Relaxed structures: InI2

The outermost plane of I on both faces of a (001) film of InI2 was replaced by Cl or Br. The film has 24 atoms in its cell. They relaxed, at the in-plane lattice that an earlier step gave it.

A (001) film of InI2, about 11 Å thick, relaxed in PBEsol:
24
Lattice="8.3099 0 0 0 10.7663 0 0 0 23.1223" pbc="T T F"
I 7.02 2.177 6.599
I 5.445 8.589 6.599
In 6.232 0 8.027
I 4.009 4.854 7.973
I 0.146 5.912 7.973
In 1.169 2.708 8.907
In 2.986 8.058 8.907
In 6.232 5.383 9.467
I 4.029 0.542 9.569
I 0.126 10.224 9.569
I 6.996 3.283 11.065
I 5.469 7.483 11.065
I 2.841 3.283 12.058
I 1.314 7.483 12.058
I 8.184 0.542 13.554
I 4.281 10.224 13.554
In 2.077 5.383 13.656
In 5.324 2.708 14.215
In 7.141 8.058 14.215
In 2.077 0 15.096
I 8.163 4.854 15.15
I 4.301 5.912 15.15
I 2.865 2.177 16.523
I 1.29 8.589 16.523

A (001) film of InI2, about 11 Å thick, relaxed in r2SCAN:
24
Lattice="8.3099 0 0 0 10.7663 0 0 0 23.1223" pbc="T T F"
I 7.072 2.119 6.322
I 5.392 8.647 6.322
In 6.232 0 7.815
I 4.061 4.814 7.819
I 0.094 5.952 7.819
In 1.178 2.7 8.755
In 2.977 8.066 8.755
I 4.088 0.557 9.448
In 6.232 5.383 9.385
I 0.067 10.21 9.448
I 7.036 3.318 11.009
I 5.429 7.448 11.009
I 2.881 3.318 12.114
I 1.274 7.448 12.114
I 8.243 0.557 13.675
In 2.077 5.383 13.737
I 4.222 10.21 13.675
In 5.332 2.7 14.367
In 7.132 8.066 14.367
In 2.077 0 15.307
I 8.216 4.814 15.304
I 4.249 5.952 15.304
I 2.917 2.119 16.8
I 1.238 8.647 16.8

A (001) film of InI2, about 11 Å thick, with Cl for the outermost I, relaxed in PBEsol:
24
Lattice="8.3099 0 0 0 10.7663 0 0 0 22.9227" pbc="T T F"
Cl 6.96 1.917 6.88
Cl 5.505 8.849 6.88
I 4.04 4.862 7.825
I 0.115 5.905 7.825
In 6.232 0 8.11
In 1.049 2.697 8.709
In 3.106 8.069 8.709
In 6.232 5.383 9.359
I 3.973 0.576 9.508
I 0.182 10.19 9.508
I 6.997 3.296 10.974
I 5.468 7.471 10.974
I 2.842 3.296 11.949
I 1.313 7.471 11.949
I 8.128 0.576 13.414
I 4.336 10.19 13.414
In 2.077 5.383 13.563
In 5.203 2.697 14.214
In 7.261 8.069 14.214
In 2.077 0 14.813
I 8.195 4.862 15.098
I 4.27 5.905 15.098
Cl 2.805 1.917 16.043
Cl 1.35 8.849 16.043

A (001) film of InI2, about 11 Å thick, with Cl for the outermost I, relaxed in r2SCAN:
24
Lattice="8.3099 0 0 0 10.7663 0 0 0 22.9227" pbc="T T F"
Cl 6.948 1.886 6.66
Cl 5.517 8.88 6.66
I 4.092 4.821 7.578
I 0.063 5.945 7.578
In 6.232 0 7.954
In 1.043 2.693 8.438
In 3.112 8.073 8.438
In 6.232 5.383 9.185
I 4.015 0.581 9.417
I 0.14 10.185 9.417
I 7.066 3.335 10.815
I 5.399 7.431 10.815
I 2.911 3.335 12.107
I 1.244 7.431 12.107
I 8.17 0.581 13.506
I 4.295 10.185 13.506
In 2.077 5.383 13.737
In 5.198 2.693 14.485
In 7.267 8.073 14.485
In 2.077 0 14.968
I 8.247 4.821 15.345
I 4.218 5.945 15.345
Cl 2.793 1.886 16.263
Cl 1.362 8.88 16.263

A (001) film of InI2, about 11 Å thick, with Br for the outermost I, relaxed in PBEsol:
24
Lattice="8.3099 0 0 0 10.7663 0 0 0 22.9227" pbc="T T F"
Br 6.972 2.034 6.732
Br 5.493 8.732 6.732
I 4.031 4.865 7.837
I 0.124 5.901 7.837
In 6.232 0 8.037
In 1.103 2.709 8.757
In 3.052 8.058 8.757
In 6.232 5.383 9.363
I 3.994 0.558 9.495
I 0.161 10.208 9.495
I 6.995 3.293 10.975
I 5.47 7.474 10.975
I 2.84 3.293 11.948
I 1.315 7.474 11.948
I 8.149 0.558 13.428
I 4.315 10.208 13.428
In 2.077 5.383 13.559
In 5.258 2.709 14.166
In 7.207 8.058 14.166
In 2.077 0 14.886
I 8.186 4.865 15.085
I 4.279 5.901 15.085
Br 2.817 2.034 16.191
Br 1.338 8.732 16.191

A (001) film of InI2, about 11 Å thick, with Br for the outermost I, relaxed in r2SCAN:
24
Lattice="8.3099 0 0 0 10.7663 0 0 0 22.9227" pbc="T T F"
Br 6.986 1.993 6.501
Br 5.479 8.773 6.501
I 4.08 4.831 7.636
I 0.075 5.936 7.636
In 6.232 0 7.866
In 1.107 2.704 8.559
In 3.048 8.062 8.559
In 6.232 5.383 9.231
I 4.045 0.566 9.401
I 0.11 10.2 9.401
I 7.044 3.332 10.868
I 5.421 7.435 10.868
I 2.889 3.332 12.054
I 1.266 7.435 12.054
I 8.2 0.566 13.522
I 4.265 10.2 13.522
In 2.077 5.383 13.692
In 5.262 2.704 14.363
In 7.202 8.062 14.363
In 2.077 0 15.057
I 8.235 4.831 15.287
I 4.23 5.936 15.287
Br 2.831 1.993 16.422
Br 1.324 8.773 16.422
